Relaxed structures: Mo2Sn3Sb

In Mo2Sn3Sb, every Sn atom was replaced by In or Pb. Each began in the structure of Mo2Sn3Sb, and the atoms and the lattice relaxed within its symmetry.

Mo2Sn3Sb (Fmm2), relaxed in SOGGA11 (VASP):
{"group": "Fmm2", "cell": {"a": 5.498, "b": 9.533, "c": 9.689}, "sites": [["Mo", "8b", 0.25, 0.25, 0.2497], ["Sb", "4a", 0, 0, 0.3448], ["Sn", "4a", 0, 0, 0.655], ["Sn", "8c", 0, 0.155, 0.0005]]}

Mo2Sn3Sb (Fmm2), relaxed in HISS (our DFT code):
{"group": "Fmm2", "cell": {"a": 5.445, "b": 9.335, "c": 9.501}, "sites": [["Mo", "8b", 0.25, 0.25, 0.2498], ["Sb", "4a", 0, 0, 0.8454], ["Sn", "4a", 0, 0, 0.1536], ["Sn", "8c", 0, 0.1544, 0.5006]]}

Mo2Sn3Sb (Fmm2), relaxed in LDA (SIESTA):
{"group": "Fmm2", "cell": {"a": 5.439, "b": 9.371, "c": 9.503}, "sites": [["Mo", "8b", 0.25, 0.25, 0.2495], ["Sb", "4a", 0, 0, 0.8456], ["Sn", "4a", 0, 0, 0.1548], ["Sn", "8c", 0, 0.1546, 0.5003]]}

Mo2In3Sb (Fmm2), relaxed in PBEsol (our DFT code):
{"group": "Fmm2", "cell": {"a": 5.405, "b": 9.458, "c": 9.723}, "sites": [["In", "4a", 0, 0, 0.6559], ["In", "8c", 0, 0.1791, 0.0007], ["Mo", "8b", 0.25, 0.25, 0.2498], ["Sb", "4a", 0, 0, 0.3431]]}

Mo2In3Sb (Fmm2), relaxed in SOGGA11 (VASP):
{"group": "Fmm2", "cell": {"a": 5.373, "b": 9.739, "c": 9.993}, "sites": [["In", "4a", 0, 0, 0.654], ["In", "8c", 0, 0.1752, 0.0008], ["Mo", "8b", 0.25, 0.25, 0.2502], ["Sb", "4a", 0, 0, 0.3441]]}

Mo2In3Sb (Fmm2), relaxed in HSE06 (our DFT code):
{"group": "Fmm2", "cell": {"a": 5.463, "b": 9.526, "c": 9.737}, "sites": [["In", "4a", 0, 0, 0.658], ["In", "8c", 0, 0.1864, 0.0007], ["Mo", "8b", 0.25, 0.25, 0.2494], ["Sb", "4a", 0, 0, 0.3418]]}

Mo2In3Sb (Fmm2), relaxed in HISS (our DFT code):
{"group": "Fmm2", "cell": {"a": 5.457, "b": 9.515, "c": 9.702}, "sites": [["In", "4a", 0, 0, 0.6586], ["In", "8c", 0, 0.1903, 0.0007], ["Mo", "8b", 0.25, 0.25, 0.2494], ["Sb", "4a", 0, 0, 0.3411]]}

Mo2Pb3Sb (Fmm2), relaxed in PBEsol (our DFT code):
{"group": "Fmm2", "cell": {"a": 5.516, "b": 9.581, "c": 9.847}, "sites": [["Mo", "8b", 0.25, 0.25, 0.2514], ["Pb", "4a", 0, 0, 0.6553], ["Pb", "8c", 0, 0.1572, 0.0005], ["Sb", "4a", 0, 0, 0.341]]}

Mo2Pb3Sb (Fmm2), relaxed in SOGGA11 (VASP):
{"group": "Fmm2", "cell": {"a": 5.555, "b": 9.708, "c": 9.972}, "sites": [["Mo", "8b", 0.25, 0.25, 0.2508], ["Pb", "4a", 0, 0, 0.6561], ["Pb", "8c", 0, 0.1569, 0.0002], ["Sb", "4a", 0, 0, 0.3419]]}

Mo2Pb3Sb (Fmm2), relaxed in HSE06 (our DFT code):
{"group": "Fmm2", "cell": {"a": 5.533, "b": 9.565, "c": 9.863}, "sites": [["Mo", "8b", 0.25, 0.25, 0.2512], ["Pb", "4a", 0, 0, 0.1551], ["Pb", "8c", 0, 0.1567, 0.5004], ["Sb", "4a", 0, 0, 0.8418]]}

Mo2Pb3Sb (Fmm2), relaxed in HISS (our DFT code):
{"group": "Fmm2", "cell": {"a": 5.528, "b": 9.512, "c": 9.803}, "sites": [["Mo", "8b", 0.25, 0.25, 0.2511], ["Pb", "4a", 0, 0, 0.1549], ["Pb", "8c", 0, 0.1565, 0.5004], ["Sb", "4a", 0, 0, 0.842]]}

Mo2Pb3Sb (Fmm2), relaxed in LDA (SIESTA):
{"group": "Fmm2", "cell": {"a": 5.496, "b": 9.586, "c": 9.848}, "sites": [["Mo", "8b", 0.25, 0.25, 0.2515], ["Pb", "4a", 0, 0, 0.6546], ["Pb", "8c", 0, 0.1568, 0.0007], ["Sb", "4a", 0, 0, 0.3412]]}

Mo2Pb3Sb (Fmm2), held on the lattice of Mo2Sn3Sb, relaxed in r2SCAN (our DFT code):
{"group": "Fmm2", "cell": {"a": 5.494, "b": 9.44, "c": 9.595}, "sites": [["Mo", "8b", 0.25, 0.25, 0.2515], ["Pb", "4a", 0, 0, 0.154], ["Pb", "8c", 0, 0.1562, 0.5007], ["Sb", "4a", 0, 0, 0.8417]]}

Mo2Pb3Sb (Fmm2), held on the lattice of Mo2Sn3Sb, relaxed in PBEsol (our DFT code):
{"group": "Fmm2", "cell": {"a": 5.449, "b": 9.379, "c": 9.518}, "sites": [["Mo", "8b", 0.25, 0.25, 0.2516], ["Pb", "4a", 0, 0, 0.154], ["Pb", "8c", 0, 0.1564, 0.5006], ["Sb", "4a", 0, 0, 0.8416]]}

Mo2Pb3Sb (Fmm2), held on the lattice of Mo2Sn3Sb, relaxed in SOGGA11 (VASP):
{"group": "Fmm2", "cell": {"a": 5.498, "b": 9.533, "c": 9.689}, "sites": [["Mo", "8b", 0.25, 0.25, 0.251], ["Pb", "4a", 0, 0, 0.6551], ["Pb", "8c", 0, 0.1563, 0.0003], ["Sb", "4a", 0, 0, 0.3422]]}

Mo2Pb3Sb (Fmm2), held on the lattice of Mo2Sn3Sb, relaxed in HSE06 (our DFT code):
{"group": "Fmm2", "cell": {"a": 5.458, "b": 9.378, "c": 9.545}, "sites": [["Mo", "8b", 0.25, 0.25, 0.2514], ["Pb", "4a", 0, 0, 0.1536], ["Pb", "8c", 0, 0.1561, 0.5005], ["Sb", "4a", 0, 0, 0.8425]]}

Mo2Pb3Sb (Fmm2), held on the lattice of Mo2Sn3Sb, relaxed in HISS (our DFT code):
{"group": "Fmm2", "cell": {"a": 5.446, "b": 9.337, "c": 9.5}, "sites": [["Mo", "8b", 0.25, 0.25, 0.2514], ["Pb", "4a", 0, 0, 0.1535], ["Pb", "8c", 0, 0.1558, 0.5006], ["Sb", "4a", 0, 0, 0.8426]]}
